Relaxed structures: CoRhAl4

Films of CoRhAl4 with (11-20) faces were cut to different thicknesses. Each has the bulk's composition, and bare surfaces. Indices refer to the conventional cell of the ordered crystal (R-3m). On the cubic axes of the simpler crystal in which Co and Rh aren't told apart, (11-20) is of the type {110}. The in-plane lattice was held at the bulk's, and all atoms relaxed.

The (11-20) surface of CoRhAl4 (R-3m), 4.1 Å film, relaxed in PBE (VASP):
12
Lattice="7.0849 0 0 -2.3307 6.6412 0 0 0 15.0321" pbc="T T F"
Rh 3.542 0 6.425
Al 5.908 0.936 6.526
Al -1.154 5.706 6.526
Al 3.692 2.494 6.73
Co -1.165 3.321 6.717
Al 1.062 4.147 6.73
Co 0 0 8.315
Al 2.227 0.826 8.302
Al 2.527 5.815 8.302
Al 0.011 2.385 8.506
Al 4.743 4.256 8.506
Rh 2.377 3.321 8.607

The (11-20) surface of CoRhAl4 (R-3m), 6.1 Å film, relaxed in PBE (VASP):
18
Lattice="7.0849 0 0 -2.3307 6.6412 0 0 0 17.0642" pbc="T T F"
Rh 3.542 0 6.428
Co -1.165 3.321 6.506
Al 3.691 2.469 6.624
Al 1.063 4.173 6.624
Al 5.892 0.9 6.675
Al -1.138 5.742 6.675
Co 0 0 8.532
Al 2.378 0.759 8.532
Al -0.082 2.509 8.532
Rh 2.377 3.321 8.532
Al 4.836 4.132 8.532
Al 2.377 5.883 8.532
Al 5.892 0.9 10.39
Al 3.691 2.469 10.44
Al 1.063 4.173 10.44
Al -1.138 5.742 10.39
Rh 3.542 0 10.636
Co -1.165 3.321 10.558

The (11-20) surface of CoRhAl4 (R-3m), 8.1 Å film, relaxed in PBE (VASP):
24
Lattice="7.0849 0 0 -2.3307 6.6412 0 0 0 19.0962" pbc="T T F"
Rh 3.542 0 6.456
Al 5.9 0.914 6.623
Al 3.694 2.483 6.568
Co -1.165 3.321 6.589
Al 1.06 4.159 6.568
Al -1.146 5.727 6.623
Co 0 0 8.452
Al 2.345 0.775 8.511
Rh 2.377 3.321 8.463
Al 2.409 5.867 8.511
Al -0.063 2.496 8.587
Al 4.817 4.145 8.587
Al 5.982 0.825 10.509
Al -1.228 5.816 10.509
Rh 3.542 0 10.634
Al 3.575 2.546 10.585
Co -1.165 3.321 10.644
Al 1.18 4.095 10.585
Co 0 0 12.507
Al 2.226 0.838 12.528
Al 0.02 2.407 12.473
Al 4.734 4.235 12.473
Al 2.529 5.803 12.528
Rh 2.377 3.321 12.64
